Relaxed structures: In4Ga2Te3Se3

In In4Ga2Te3Se3, one Te atom in 9 (next to 2 Ga and 1 In) was replaced by As or Sb. All runs used one cell of 36 atoms, in which the atoms and the lattice relaxed.

In4Ga2Te3Se3 (Cm), relaxed in r2SCAN+D3(BJ):
{"group": "Cm", "cell": {"a": 20.791, "b": 4.082, "c": 9.747, "beta": 116.42}, "sites": [["Ga", "2a", 0.3292, 0, 0.6672], ["Ga", "2a", 0.4241, 0.5, 0.1874], ["In", "2a", 0.0901, 0.5, 0.5202], ["In", "2a", 0.1641, 0.5, 0.3449], ["In", "2a", 0.2633, 0, 0.8429], ["In", "2a", 0.4942, 0.5, 0.0215], ["Se", "2a", 0.1183, 0, 0.7143], ["Se", "2a", 0.2914, 0.5, 0.0406], ["Se", "2a", 0.4463, 0, 0.3578], ["Te", "2a", 0.0874, 0.5, 0.0251], ["Te", "2a", 0.2603, 0, 0.3671], ["Te", "2a", 0.4159, 0.5, 0.6994]]}

In4Ga2Te3Se3 (Cm), relaxed in r2SCAN+D4:
{"group": "Cm", "cell": {"a": 20.888, "b": 4.087, "c": 9.798, "beta": 116.67}, "sites": [["Ga", "2a", 0.329, 0, 0.6679], ["Ga", "2a", 0.4245, 0.5, 0.1869], ["In", "2a", 0.0904, 0.5, 0.5197], ["In", "2a", 0.1638, 0.5, 0.3449], ["In", "2a", 0.2635, 0, 0.8429], ["In", "2a", 0.494, 0.5, 0.0217], ["Se", "2a", 0.1187, 0, 0.7132], ["Se", "2a", 0.2919, 0.5, 0.04], ["Se", "2a", 0.4467, 0, 0.3568], ["Te", "2a", 0.0869, 0.5, 0.0258], ["Te", "2a", 0.2598, 0, 0.3684], ["Te", "2a", 0.4153, 0.5, 0.7003]]}

As substituting for Te (next to 2 Ga and 1 In) in In4Ga2Te3Se3 (Cm), 1 in 9, relaxed in r2SCAN+D3(BJ):
36
Lattice="4.2862 0 -8.6236 -10.2605 -6.1189 -0.1836 -10.2605 6.1189 -0.1836" pbc="T T T"
In -15.985 0 -8.973
In -12.079 -2.031 -7.541
In -12.079 2.031 -7.541
In -1.759 0 -7.378
Se -9.613 -2.036 -6.402
As -15.77 0 -6.388
Se -9.613 2.036 -6.402
Te -5.545 -2.059 -6.178
Se 0.693 0 -6.226
Te -5.545 2.059 -6.178
Ga -14.29 -1.883 -6.081
Ga -14.29 1.883 -6.081
Ga -3.908 0 -5.872
In -9.848 -4.084 -4.721
In -9.856 0 -4.707
In -9.848 4.084 -4.721
Te -14.046 -2.041 -3.461
Te -14.046 2.041 -3.461
Se -7.594 -4.089 -3.26
Se -7.586 0 -3.272
Te -3.791 0 -3.256
Se -7.594 4.089 -3.26
In -12.156 -4.083 -3.217
In -12.169 0 -3.198
In -12.156 4.083 -3.217
Ga -18.161 0 -1.938
Ga -7.874 -2.038 -1.786
Ga -7.874 2.038 -1.786
Se -16.035 0 -0.658
Se -5.777 -2.05 -0.468
Se -5.777 2.05 -0.468
Te -11.952 -4.093 -0.436
In -10.061 -2.041 -0.355
Te -11.978 0 -0.413
In -10.061 2.041 -0.355
Te -11.952 4.093 -0.436

As substituting for Te (next to 2 Ga and 1 In) in In4Ga2Te3Se3 (Cm), 1 in 9, relaxed in rVV10:
36
Lattice="4.1932 0 -8.6879 -10.2953 -6.2608 -0.313 -10.2953 6.2608 -0.313" pbc="T T T"
In -16.182 0 -9.252
In -12.188 -2.077 -7.81
In -12.188 2.077 -7.81
In -1.826 0 -7.526
Se -9.664 -2.083 -6.644
As -15.997 0 -6.602
Se -9.664 2.083 -6.644
Te -5.698 -2.108 -6.289
Ga -14.452 -1.915 -6.328
Se 0.675 0 -6.332
Ga -14.452 1.915 -6.328
Te -5.698 2.108 -6.289
Ga -4.021 0 -5.99
In -9.9 -4.174 -4.928
In -9.915 0 -4.917
In -9.9 4.174 -4.928
Te -14.176 -2.089 -3.649
Te -14.176 2.089 -3.649
Se -7.599 0 -3.452
In -12.254 -4.178 -3.4
Se -7.605 -4.185 -3.436
In -12.27 0 -3.38
In -12.254 4.178 -3.4
Se -7.605 4.185 -3.436
Te -3.886 0 -3.315
Ga -18.227 0 -2.195
Ga -7.894 -2.084 -1.924
Ga -7.894 2.084 -1.924
Se -16.035 0 -0.902
Te -12.05 -4.187 -0.561
Se -5.74 -2.099 -0.582
Se -5.74 2.099 -0.582
Te -12.05 4.187 -0.561
In -10.124 -2.091 -0.459
Te -12.071 0 -0.539
In -10.124 2.091 -0.459

As substituting for Te (next to 2 Ga and 1 In) in In4Ga2Te3Se3 (Cm), 1 in 9, relaxed in r2SCAN+D4:
36
Lattice="4.3196 0 -8.655 -10.3012 -6.1274 -0.1649 -10.3012 6.1274 -0.1649" pbc="T T T"
In -16.029 0 -8.972
In -12.115 -2.034 -7.539
In -12.115 2.034 -7.539
In -1.756 0 -7.392
Se -9.651 -2.039 -6.392
As -15.802 0 -6.385
Se -9.651 2.039 -6.392
Te -5.543 -2.062 -6.191
Se 0.696 0 -6.237
Te -5.543 2.062 -6.191
Ga -14.326 -1.887 -6.075
Ga -14.326 1.887 -6.075
Ga -3.907 0 -5.885
In -9.886 -4.09 -4.711
In -9.896 0 -4.697
In -9.886 4.09 -4.711
Te -14.086 -2.044 -3.452
Te -14.086 2.044 -3.452
Se -7.622 0 -3.259
Te -3.791 0 -3.266
In -12.196 -4.089 -3.204
Se -7.629 -4.094 -3.247
In -12.21 0 -3.183
In -12.196 4.089 -3.204
Se -7.629 4.094 -3.247
Ga -18.235 0 -1.907
Ga -7.909 -2.04 -1.772
Ga -7.909 2.04 -1.772
Se -16.108 0 -0.626
Se -5.81 -2.052 -0.453
Se -5.81 2.052 -0.453
Te -11.989 -4.099 -0.42
Te -12.014 0 -0.396
Te -11.989 4.099 -0.42
In -10.097 -2.045 -0.339
In -10.097 2.045 -0.339

Sb substituting for Te (next to 2 Ga and 1 In) in In4Ga2Te3Se3 (Cm), 1 in 9, relaxed in r2SCAN+D3(BJ):
36
Lattice="4.2708 0 -8.6381 -10.272 -6.1542 -0.2081 -10.272 6.1542 -0.2081" pbc="T T T"
In -12.106 -2.053 -7.593
In -12.106 2.053 -7.593
In -1.77 0 -7.419
Se -9.638 -2.045 -6.446
Sb -15.95 0 -6.353
Se -9.638 2.045 -6.446
Te -5.562 -2.037 -6.202
Se 0.679 0 -6.244
Te -5.562 2.037 -6.202
Ga -14.292 -1.982 -6.096
Ga -14.292 1.982 -6.096
Ga -3.913 0 -5.907
In -9.857 -4.103 -4.769
In -9.857 4.103 -4.769
In -9.876 0 -4.749
Te -14.049 -2.074 -3.478
Te -14.049 2.074 -3.478
In -12.159 -4.109 -3.26
Se -7.607 -4.108 -3.289
Se -7.611 0 -3.29
Te -3.777 0 -3.289
In -12.159 4.109 -3.26
Se -7.607 4.108 -3.289
In -12.195 0 -3.246
Ga -18.185 0 -2.003
Ga -7.886 -2.049 -1.807
Ga -7.886 2.049 -1.807
Se -16.076 0 -0.687
Te -11.977 -4.105 -0.483
Se -5.785 -2.061 -0.489
In -20.332 0 -0.473
Te -11.974 0 -0.456
Se -5.785 2.061 -0.489
Te -11.977 4.105 -0.483
In -10.073 -2.061 -0.371
In -10.073 2.061 -0.371

Sb substituting for Te (next to 2 Ga and 1 In) in In4Ga2Te3Se3 (Cm), 1 in 9, relaxed in rVV10:
36
Lattice="4.1809 0 -8.6995 -10.3121 -6.2981 -0.3364 -10.3121 6.2981 -0.3364" pbc="T T T"
In -12.217 -2.101 -7.86
In -12.217 2.101 -7.86
In -1.84 0 -7.564
Se -9.69 -2.093 -6.685
Se -9.69 2.093 -6.685
Sb -16.178 0 -6.565
Te -5.717 -2.086 -6.308
Ga -14.46 -2.014 -6.344
Se 0.656 0 -6.346
Ga -14.46 2.014 -6.344
Te -5.717 2.086 -6.308
Ga -4.029 0 -6.021
In -9.917 -4.193 -4.972
In -9.94 0 -4.956
In -9.917 4.193 -4.972
Te -14.186 -2.12 -3.664
Te -14.186 2.12 -3.664
Se -7.624 -4.203 -3.463
Se -7.628 0 -3.469
Se -7.624 4.203 -3.463
In -12.266 -4.205 -3.44
In -12.302 0 -3.426
In -12.266 4.205 -3.44
Te -3.875 0 -3.343
Ga -18.257 0 -2.259
Ga -7.912 -2.093 -1.943
Ga -7.912 2.093 -1.943
Se -16.081 0 -0.93
In -20.441 0 -0.687
Te -12.077 -4.201 -0.606
Se -5.751 -2.107 -0.604
Te -12.077 0 -0.579
Se -5.751 2.107 -0.604
Te -12.077 4.201 -0.606
In -10.143 -2.108 -0.474
In -10.143 2.108 -0.474

Sb substituting for Te (next to 2 Ga and 1 In) in In4Ga2Te3Se3 (Cm), 1 in 9, relaxed in r2SCAN+D4:
36
Lattice="4.3032 0 -8.6671 -10.3124 -6.1625 -0.1903 -10.3124 6.1625 -0.1903" pbc="T T T"
In -12.145 -2.057 -7.587
In -12.145 2.057 -7.587
In -1.766 0 -7.432
Se -9.675 -2.047 -6.437
Sb -15.988 0 -6.351
Se -9.675 2.047 -6.437
Se 0.684 0 -6.255
Te -5.561 -2.039 -6.214
Te -5.561 2.039 -6.214
Ga -14.333 -1.986 -6.088
Ga -14.333 1.986 -6.088
Ga -3.912 0 -5.919
In -9.889 -4.11 -4.761
In -9.889 4.11 -4.761
In -9.917 0 -4.738
Te -14.088 -2.076 -3.468
Te -14.088 2.076 -3.468
In -12.197 -4.114 -3.252
Se -7.639 -4.114 -3.276
Se -7.647 0 -3.278
Te -3.775 0 -3.298
In -12.197 4.114 -3.252
Se -7.639 4.114 -3.276
In -12.236 0 -3.231
Ga -18.26 0 -1.972
Ga -7.92 -2.051 -1.793
Ga -7.92 2.051 -1.793
Se -16.151 0 -0.651
Te -12.014 -4.11 -0.472
Se -5.818 -2.063 -0.474
Se -5.818 2.063 -0.474
Te -12.014 4.11 -0.472
In -10.109 -2.064 -0.356
In -20.41 0 -0.443
Te -12.01 0 -0.44
In -10.109 2.064 -0.356
